Relaxed structures: CuInP2Se6

Biaxial strain was applied to CuInP2Se6 in the (0001) plane. Positive strain is tensile. Indices refer to the conventional cell of the ordered crystal (P-31c). The atoms and the rest of the lattice relaxed, so that the only stress is the imposed one.

CuInP2Se6 (P-31c), -0.75% biaxial strain in the (0001) plane, relaxed in PBE+D3(BJ) (VASP):
{"group": "P-31c", "cell": {"a": 6.31, "c": 13.065}, "sites": [["Cu", "2d", "1/3", "2/3", 0.75], ["In", "2a", 0, 0, 0.25], ["P", "4f", "1/3", "2/3", 0.1637], ["Se", "12i", 0.0121, 0.3507, 0.8817]]}

CuInP2Se6 (P-31c), +0.75% biaxial strain in the (0001) plane, relaxed in PBE+D3(BJ) (VASP):
{"group": "P-31c", "cell": {"a": 6.405, "c": 12.934}, "sites": [["Cu", "2d", "1/3", "2/3", 0.75], ["In", "2a", 0, 0, 0.25], ["P", "4f", "1/3", "2/3", 0.1631], ["Se", "12i", 0.009, 0.3503, 0.8815]]}

CuInP2Se6 (P-31c), +1.5% biaxial strain in the (0001) plane, relaxed in PBE+D3(BJ) (VASP):
{"group": "P-31c", "cell": {"a": 6.453, "c": 12.867}, "sites": [["Cu", "2d", "1/3", "2/3", 0.75], ["In", "2a", 0, 0, 0.25], ["P", "4f", "1/3", "2/3", 0.1627], ["Se", "12i", 0.0075, 0.35, 0.8814]]}

CuInP2Se6 (P-31c), +1.5% biaxial strain in the (0001) plane, other dimensions held, relaxed in PBE+D3(BJ) (VASP):
{"group": "P-31c", "cell": {"a": 6.453, "c": 12.99}, "sites": [["Cu", "2d", "1/3", "2/3", 0.75], ["In", "2a", 0, 0, 0.25], ["P", "4f", "1/3", "2/3", 0.1635], ["Se", "12i", 0.0074, 0.35, 0.8804]]}
